Relaxed structures: Mg3Zr4

Films of Mg3Zr4 were cut with (001) or (101) faces. Each has the bulk's composition, and bare surfaces. Indices refer to the conventional cell of the ordered crystal (I4/mmm). On the cubic axes of the simpler crystal in which Mg and Zr aren't told apart, (001) is of the type {100} and (101) is of the type {771}. The in-plane lattice was held at the bulk's, and all atoms relaxed.

The (001) surface of Mg3Zr4 (I4/mmm), 16.9 Å film, relaxed in r2SCAN:
7
Lattice="3.0794 0 0 0 3.0794 0 0 0 27.4571" pbc="T T F"
Mg 0 0 6.554
Zr 1.54 1.54 8.9
Zr 0 0 11.169
Mg 1.54 1.54 13.729
Zr 0 0 16.288
Zr 1.54 1.54 18.557
Mg 0 0 20.903

The (001) surface of Mg3Zr4 (I4/mmm), 16.9 Å film, relaxed in PBEsol:
7
Lattice="3.0399 0 0 0 3.0399 0 0 0 27.4571" pbc="T T F"
Mg 0 0 6.611
Zr 1.52 1.52 8.955
Zr 0 0 11.209
Mg 1.52 1.52 13.729
Zr 0 0 16.248
Zr 1.52 1.52 18.502
Mg 0 0 20.846

The (101) surface of Mg3Zr4 (I4/mmm), 9.1 Å film, relaxed in r2SCAN:
21
Lattice="3.0794 0 0 -1.5397 17.1325 0 0 0 21.6298" pbc="T T F"
Zr 1.54 2.603 6.635
Mg 1.54 6.968 6.991
Zr 1.54 12.278 7.429
Mg 1.54 16.934 7.627
Zr 0 4.49 8.325
Mg 0 9.529 8.427
Zr 0 14.282 9.054
Zr 1.54 2.056 9.551
Mg 1.54 6.892 10.036
Zr 1.54 11.85 10.315
Mg 1.54 16.58 10.815
Zr 0 4.178 11.315
Mg 0 9.136 11.594
Zr 0 13.972 12.079
Zr 1.54 1.746 12.576
Mg 1.54 6.499 13.202
Zr 1.54 11.537 13.305
Mg 1.54 16.226 14.003
Zr 0 3.749 14.201
Mg 0 9.059 14.639
Zr 0 13.424 14.995

The (101) surface of Mg3Zr4 (I4/mmm), 9.1 Å film, relaxed in PBEsol:
21
Lattice="3.0399 0 0 -1.5199 16.9428 0 0 0 21.6298" pbc="T T F"
Zr 1.52 2.603 6.744
Mg 1.52 6.841 6.962
Zr 1.52 12.16 7.486
Mg 1.52 16.762 7.655
Zr 0 4.474 8.404
Mg 0 9.428 8.411
Zr 0 14.137 9.078
Zr 1.52 2.037 9.596
Mg 1.52 6.822 10.042
Zr 1.52 11.694 10.314
Mg 1.52 16.396 10.815
Zr 0 4.156 11.316
Mg 0 9.028 11.588
Zr 0 13.813 12.033
Zr 1.52 1.713 12.552
Mg 1.52 6.422 13.219
Zr 1.52 11.376 13.226
Mg 1.52 16.031 13.975
Zr 0 3.69 14.143
Mg 0 9.009 14.668
Zr 0 13.247 14.886
